Relaxed structures: MgNiSn2

In MgNiSn2, one Ni atom in 9 was replaced by Fe, Co or Pd. All runs used one cell of 36 atoms, in which the atoms and the lattice relaxed.

MgNiSn2 (Cmmm), relaxed in r2SCAN:
{"group": "Cmmm", "cell": {"a": 4.596, "b": 11.92, "c": 3.091}, "sites": [["Mg", "2c", 0, 0.5, 0.5], ["Ni", "2a", 0, 0, 0], ["Sn", "4j", 0, 0.1729, 0.5]]}

MgNiSn2 (Cmmm), relaxed in PBEsol:
{"group": "Cmmm", "cell": {"a": 4.605, "b": 11.882, "c": 3.047}, "sites": [["Mg", "2c", 0, 0.5, 0.5], ["Ni", "2a", 0, 0, 0], ["Sn", "4j", 0, 0.1741, 0.5]]}

MgNiSn2 (Cmmm), relaxed in HSE06:
{"group": "Cmmm", "cell": {"a": 4.551, "b": 11.843, "c": 3.116}, "sites": [["Mg", "2c", 0, 0.5, 0.5], ["Ni", "2a", 0, 0, 0], ["Sn", "4j", 0, 0.1732, 0.5]]}

MgNiSn2 (Cmmm), relaxed in HSEsol:
{"group": "Cmmm", "cell": {"a": 4.517, "b": 11.722, "c": 3.083}, "sites": [["Mg", "2c", 0, 0.5, 0.5], ["Ni", "2a", 0, 0, 0], ["Sn", "4j", 0, 0.1732, 0.5]]}

Fe substituting for Ni in MgNiSn2 (Cmmm), 1 in 9, spin-polarized, relaxed in r2SCAN:
{"group": "Cmmm", "cell": {"a": 11.913, "b": 13.738, "c": 9.363}, "sites": [["Fe", "2a", 0, 0, 0], ["Mg", "2c", 0, 0.5, 0.5], ["Mg", "4j", 0, 0.1668, 0.5], ["Mg", "4l", 0, 0.5, 0.1669], ["Mg", "8n", 0, 0.1677, 0.1686], ["Ni", "4i", 0, 0.3342, 0], ["Ni", "4k", 0, 0, 0.3381], ["Ni", "8n", 0, 0.3328, 0.3332], ["Sn", "4h", 0.1749, 0, 0.5], ["Sn", "8o", 0.1742, 0, 0.1706], ["Sn", "8q", 0.1719, 0.333, 0.5], ["Sn", "16r", 0.1721, 0.3332, 0.1669]]}

Fe substituting for Ni in MgNiSn2 (Cmmm), 1 in 9, spin-polarized, relaxed in PBEsol:
{"group": "Cmmm", "cell": {"a": 11.957, "b": 13.774, "c": 9.109}, "sites": [["Fe", "2a", 0, 0, 0], ["Mg", "2c", 0, 0.5, 0.5], ["Mg", "4j", 0, 0.167, 0.5], ["Mg", "4l", 0, 0.5, 0.1672], ["Mg", "8n", 0, 0.1666, 0.1644], ["Ni", "4i", 0, 0.3346, 0], ["Ni", "4k", 0, 0, 0.3386], ["Ni", "8n", 0, 0.3327, 0.331], ["Sn", "4h", 0.1771, 0, 0.5], ["Sn", "8o", 0.1724, 0, 0.1672], ["Sn", "8q", 0.1729, 0.333, 0.5], ["Sn", "16r", 0.1744, 0.3338, 0.1667]]}

Co substituting for Ni in MgNiSn2 (Cmmm), 1 in 9, relaxed in r2SCAN:
{"group": "Cmmm", "cell": {"a": 11.937, "b": 13.717, "c": 9.282}, "sites": [["Co", "2a", 0, 0, 0], ["Mg", "2c", 0, 0.5, 0.5], ["Mg", "4j", 0, 0.1662, 0.5], ["Mg", "4l", 0, 0.5, 0.1672], ["Mg", "8n", 0, 0.1665, 0.164], ["Ni", "4i", 0, 0.3342, 0], ["Ni", "4k", 0, 0, 0.3239], ["Ni", "8n", 0, 0.333, 0.3332], ["Sn", "4h", 0.1698, 0, 0.5], ["Sn", "8o", 0.1731, 0, 0.1654], ["Sn", "8q", 0.173, 0.3341, 0.5], ["Sn", "16r", 0.1726, 0.3334, 0.1669]]}

Co substituting for Ni in MgNiSn2 (Cmmm), 1 in 9, relaxed in PBEsol:
{"group": "Cmmm", "cell": {"a": 11.917, "b": 13.755, "c": 9.133}, "sites": [["Co", "2a", 0, 0, 0], ["Mg", "2c", 0, 0.5, 0.5], ["Mg", "4j", 0, 0.1663, 0.5], ["Mg", "4l", 0, 0.5, 0.1671], ["Mg", "8n", 0, 0.1663, 0.1644], ["Ni", "4i", 0, 0.3341, 0], ["Ni", "4k", 0, 0, 0.3285], ["Ni", "8n", 0, 0.3329, 0.3334], ["Sn", "4h", 0.1727, 0, 0.5], ["Sn", "8o", 0.1732, 0, 0.166], ["Sn", "8q", 0.1741, 0.3338, 0.5], ["Sn", "16r", 0.1739, 0.3335, 0.1668]]}

Pd substituting for Ni in MgNiSn2 (Cmmm), 1 in 9, relaxed in r2SCAN:
{"group": "Cmmm", "cell": {"a": 11.965, "b": 13.828, "c": 9.288}, "sites": [["Mg", "2c", 0, 0.5, 0.5], ["Mg", "4j", 0, 0.1662, 0.5], ["Mg", "4l", 0, 0.5, 0.1671], ["Mg", "8n", 0, 0.1678, 0.1692], ["Ni", "4i", 0, 0.3327, 0], ["Ni", "4k", 0, 0, 0.3237], ["Ni", "8n", 0, 0.3331, 0.3349], ["Pd", "2a", 0, 0, 0], ["Sn", "4h", 0.1701, 0, 0.5], ["Sn", "8o", 0.1805, 0, 0.1723], ["Sn", "8q", 0.1734, 0.3336, 0.5], ["Sn", "16r", 0.1716, 0.3321, 0.167]]}

Pd substituting for Ni in MgNiSn2 (Cmmm), 1 in 9, relaxed in PBEsol:
{"group": "Cmmm", "cell": {"a": 11.918, "b": 13.847, "c": 9.172}, "sites": [["Mg", "2c", 0, 0.5, 0.5], ["Mg", "4j", 0, 0.1663, 0.5], ["Mg", "4l", 0, 0.5, 0.1672], ["Mg", "8n", 0, 0.1677, 0.1689], ["Ni", "4i", 0, 0.3328, 0], ["Ni", "4k", 0, 0, 0.323], ["Ni", "8n", 0, 0.3331, 0.3367], ["Pd", "2a", 0, 0, 0], ["Sn", "4h", 0.1702, 0, 0.5], ["Sn", "8o", 0.1817, 0, 0.1718], ["Sn", "8q", 0.1751, 0.334, 0.5], ["Sn", "16r", 0.1724, 0.332, 0.167]]}

Pd substituting for Ni in MgNiSn2 (Cmmm), 1 in 9, relaxed in HSE06:
{"group": "Cmmm", "cell": {"a": 11.91, "b": 13.788, "c": 9.293}, "sites": [["Mg", "2c", 0, 0.5, 0.5], ["Mg", "4j", 0, 0.1664, 0.5], ["Mg", "4l", 0, 0.5, 0.1672], ["Mg", "8n", 0, 0.1677, 0.1693], ["Ni", "4i", 0, 0.3328, 0], ["Ni", "4k", 0, 0, 0.3257], ["Ni", "8n", 0, 0.3331, 0.3338], ["Pd", "2a", 0, 0, 0], ["Sn", "4h", 0.1717, 0, 0.5], ["Sn", "8o", 0.1808, 0, 0.1728], ["Sn", "8q", 0.1736, 0.3335, 0.5], ["Sn", "16r", 0.1724, 0.3321, 0.1668]]}

Pd substituting for Ni in MgNiSn2 (Cmmm), 1 in 9, relaxed in HSEsol:
{"group": "Cmmm", "cell": {"a": 11.788, "b": 13.686, "c": 9.189}, "sites": [["Mg", "2c", 0, 0.5, 0.5], ["Mg", "4j", 0, 0.1665, 0.5], ["Mg", "4l", 0, 0.5, 0.1672], ["Mg", "8n", 0, 0.1677, 0.1691], ["Ni", "4i", 0, 0.3329, 0], ["Ni", "4k", 0, 0, 0.325], ["Ni", "8n", 0, 0.3331, 0.3338], ["Pd", "2a", 0, 0, 0], ["Sn", "4h", 0.1715, 0, 0.5], ["Sn", "8o", 0.1811, 0, 0.1728], ["Sn", "8q", 0.1738, 0.3336, 0.5], ["Sn", "16r", 0.1725, 0.3321, 0.1668]]}
